Relaxed structures: SrTiO3

The crystal structure of SrTiO3 was changed from P4mm to Amm2, R3m or Pm-3m. The composition was held, and the atoms and the lattice relaxed within each structure's symmetry.

SrTiO3 (P4mm), relaxed in PBEsol (VASP):
{"group": "P4mm", "cell": {"a": 3.894, "c": 3.904}, "sites": [["O", "1a", 0, 0, 0.5671], ["O", "2c", 0, 0.5, 0.066], ["Sr", "1b", 0.5, 0.5, 0.5794], ["Ti", "1a", 0, 0, 0.0815]]}

SrTiO3 (R3m), relaxed in PBEsol (VASP):
{"group": "R3m", "cell": {"a": 5.511, "c": 6.756}, "sites": [["O", "9b", 0.0006, 0.5003, 0.9901], ["Sr", "3a", 0, 0, 0.9995], ["Ti", "3a", 0, 0, 0.5012]]}

SrTiO3 (Pm-3m), relaxed in PBEsol+U (Quantum ESPRESSO):
{"group": "Pm-3m", "cell": {"a": 3.902}, "sites": [["O", "3d", 0, 0, 0.5], ["Sr", "1b", 0.5, 0.5, 0.5], ["Ti", "1a", 0, 0, 0]]}
